Computed properties of ZrVNb2N4 (Pmm2)

This crystal was derived from ZrTaNb2N4 (Pmm2; itself made from NbN by substitution) by replacing Ta by V.

Method
Our DFT code relaxed the cell in r2SCAN, with our DFT code's soft PAW datasets, plane waves to 500 eV, Gaussian smearing of 0.1 eV. A copy was also relaxed with PBEsol (our DFT code).

Computing times, on virtual CPUs of a shared AMD EPYC server
Method | k-points | One run
r2SCAN (our DFT code) | 12×7×7 | 71 s on 1 CPU
PBEsol (our DFT code) | 12×7×7 | 45 s on 1 CPU
LAK (VASP) | 12×7×7 | not given
HSE06 (our DFT code) | 10×6×6 | 2.1 min on 4 CPUs
HSEsol+SOC (our DFT code) | 10×6×6 | 6.4 min on 12 CPUs
PBEsol+DMFT (w2dynamics) | 12×8×6 | not given
One run is the wall time to compute the 8-atom cell from scratch, at fixed geometry with those k-points, plus any analysis of its bands, orbitals and charges, which differs between methods. DMFT's k-points and times are for primitive cells, which can have fewer atoms, and one run covers its bands and all the iterations of its loop.

The resistivity is only the part that phonons cause in a perfect, ordered crystal, by the Boltzmann equation with harmonic phonons and no thermal expansion. In tests, half of 74 compounds measured 1.1 to 2 times r2SCAN's value, or 1.2 to 2.1 times PBEsol's, in part from their defects. A quarter measured more, carbides often several times as much, and a few about a third less than was computed. With a mean free path under about 3 nm a real metal's resistivity begins to saturate. That is left out, and may be why PBEsol puts titanium's and vanadium's about 25% high. Vanadium's is 60% high in r2SCAN, which makes its coupling too strong. The mean over directions is the inverse of the mean conductivity, and is near a polycrystal's value.

Structure
The crystal is orthorhombic (Pmm2). Its primitive cell in JSON:
{"lattice_angstrom": [[2.9768, 0.0, 0.0], [0.0, 5.4692, 0.0], [0.0, 0.0, 5.1644]], "species": ["N", "N", "N", "N", "Zr", "Nb", "Nb", "V"], "fractional": [[0.0, 0.2384, 0.0], [0.0, 0.7616, 0.0], [0.5, 0.2384, 0.5], [0.5, 0.7616, 0.5], [0.0, 0.5, 0.6681], [0.0, 0.0, 0.3302], [0.5, 0.5, 0.1634], [0.5, 0.0, 0.8384]]}

Stability
At 0 K, r2SCAN finds no imaginary vibration in a supercell of 128 atoms, though the machine-learned potential MACE-MPA-0 finds it unstable, with imaginary vibration in a supercell of 64 atoms (down to 29i cm⁻¹).

Properties
Formation energy (eV/atom): r2SCAN gives −1.352, PBEsol gives −1.359
Volume per atom (Å³): r2SCAN gives 10.51, PBEsol gives 10.29
Resistivity from phonons at 300 K (mean over directions), in μΩ cm: r2SCAN gives 60.1, PBEsol gives 43.5
Bulk modulus (GPa): PBEsol gives 312

It has no band gap in r2SCAN, and the states at the Fermi level are mainly Nb d and V d. It has none in HSE06 or HSEsol+SOC either. Dynamical mean-field theory (PBEsol+DMFT in w2dynamics; U = 3.1 eV and J = 0.48 eV on Nb d; U = 5.8 eV and J = 0.64 eV on V d; a static U of 6 eV on N p) describes the paramagnet at 600 K. Such results depend on U and J, and some true Mott insulators stay metals. The paramagnet is a Fermi liquid. It has a mass enhancement of 1.2 and no large unscreened d moment.